Relaxed structures: KNa4Ba

The amount of Hf in KNa4Ba was varied, by putting it in place of one Na atom (site 1 of 3) in cells of 36 and 12 atoms. In each cell the atoms and the lattice relaxed.

Hf substituting for Na (site 1 of 3) in KNa4Ba (P-6m2), 4.17% Hf, relaxed in PBEsol (VASP):
{"group": "Amm2", "cell": {"a": 11.816, "b": 21.049, "c": 12.634}, "sites": [["Ba", "4c", 0.3155, 0, 0.6655], ["Ba", "8f", 0.326, 0.1497, 0.1664], ["Hf", "2b", 0.5, 0, 0.1631], ["K", "4c", 0.19, 0, 0.3367], ["K", "8f", 0.1886, 0.1705, 0.8316], ["Na", "2a", 0, 0, 0.8301], ["Na", "4c", 0.2563, 0, 0.9997], ["Na", "4d", 0, 0.0831, 0.084], ["Na", "4d", 0, 0.0835, 0.5873], ["Na", "4d", 0, 0.1643, 0.3319], ["Na", "4d", 0, 0.2453, 0.086], ["Na", "4e", 0.5, 0.0794, 0.4097], ["Na", "4e", 0.5, 0.0822, 0.9181], ["Na", "4e", 0.5, 0.1709, 0.6681], ["Na", "4e", 0.5, 0.249, 0.9144], ["Na", "8f", 0.2526, 0.1698, 0.5031]]}

Hf substituting for Na (site 1 of 3) in KNa4Ba (P-6m2), 12.5% Hf, relaxed in PBEsol (VASP):
12
Lattice="3.3163 6.2676 0 -6.6327 0 0 0 0 11.7697" pbc="T T T"
Na -1.625 3.167 0
Na 1.625 3.167 0
Na 0 6.257 0
K -3.316 6.219 2.313
Na -3.316 2.191 3.023
Ba 0 4.158 3.93
Na -4.991 1.003 5.885
Na -1.642 1.003 5.885
Hf -3.316 4.14 5.885
Ba 0 4.158 7.839
Na -3.316 2.191 8.747
K -3.316 6.219 9.456
